Relaxed structures: ScInSi2O7

In ScInSi2O7, every In atom was replaced by Al, Ga or Y. Each began in the structure of ScInSi2O7, and the atoms and the lattice relaxed within its symmetry.

ScInSi2O7 (C2), relaxed in PBE:
{"group": "C2", "cell": {"a": 6.646, "b": 8.661, "c": 4.749, "beta": 102.98}, "sites": [["In", "2a", 0, 0.6938, 0], ["O", "2b", 0, 0.9895, 0.5], ["O", "4c", 0.108, 0.4985, 0.2825], ["O", "4c", 0.2259, 0.1582, 0.217], ["O", "4c", 0.2416, 0.8456, 0.2117], ["Sc", "2a", 0, 0.312, 0], ["Si", "4c", 0.2209, 0.0001, 0.4079]]}

ScAlSi2O7 (C2), relaxed in PBE:
{"group": "C2", "cell": {"a": 6.342, "b": 8.223, "c": 4.633, "beta": 102.28}, "sites": [["Al", "2a", 0, 0.6794, 0], ["O", "2b", 0, 0.0588, 0.5], ["O", "4c", 0.1052, 0.4932, 0.2711], ["O", "4c", 0.2006, 0.8318, 0.2208], ["O", "4c", 0.2373, 0.6558, 0.8041], ["Sc", "2a", 0, 0.2969, 0], ["Si", "4c", 0.224, 0.0015, 0.4078]]}

ScGaSi2O7 (C2), relaxed in PBE:
{"group": "C2", "cell": {"a": 6.409, "b": 8.384, "c": 4.687, "beta": 102.47}, "sites": [["Ga", "2a", 0, 0.6839, 0], ["O", "2b", 0, 0.0387, 0.5], ["O", "4c", 0.1036, 0.4937, 0.2761], ["O", "4c", 0.2169, 0.8353, 0.2175], ["O", "4c", 0.2474, 0.6573, 0.7975], ["Sc", "2a", 0, 0.3027, 0], ["Si", "4c", 0.2253, 0.001, 0.4069]]}

ScYSi2O7 (C2), relaxed in PBE:
{"group": "C2", "cell": {"a": 6.748, "b": 8.768, "c": 4.731, "beta": 101.87}, "sites": [["O", "2b", 0, 0.9622, 0.5], ["O", "4c", 0.1158, 0.5029, 0.2817], ["O", "4c", 0.2143, 0.1574, 0.225], ["O", "4c", 0.2458, 0.3519, 0.7901], ["Sc", "2a", 0, 0.315, 0], ["Si", "4c", 0.2195, 0.9986, 0.4117], ["Y", "2a", 0, 0.7012, 0]]}

ScYSi2O7 (C2), held on the lattice of ScInSi2O7, relaxed in PBE:
{"group": "C2", "cell": {"a": 6.646, "b": 8.661, "c": 4.749, "beta": 102.98}, "sites": [["O", "2b", 0, 0.9604, 0.5], ["O", "4c", 0.1131, 0.5033, 0.2805], ["O", "4c", 0.215, 0.1584, 0.2256], ["O", "4c", 0.2438, 0.3509, 0.7878], ["Sc", "2a", 0, 0.3153, 0], ["Si", "4c", 0.2203, 0.9986, 0.4113], ["Y", "2a", 0, 0.702, 0]]}

ScYSi2O7 (C2), held on the lattice of ScInSi2O7, relaxed in r2SCAN:
{"group": "C2", "cell": {"a": 6.59, "b": 8.566, "c": 4.701, "beta": 102.84}, "sites": [["O", "2b", 0, 0.9584, 0.5], ["O", "4c", 0.114, 0.504, 0.2787], ["O", "4c", 0.2153, 0.1582, 0.2274], ["O", "4c", 0.2408, 0.3505, 0.7838], ["Sc", "2a", 0, 0.315, 0], ["Si", "4c", 0.2209, 0.9984, 0.4135], ["Y", "2a", 0, 0.7044, 0]]}
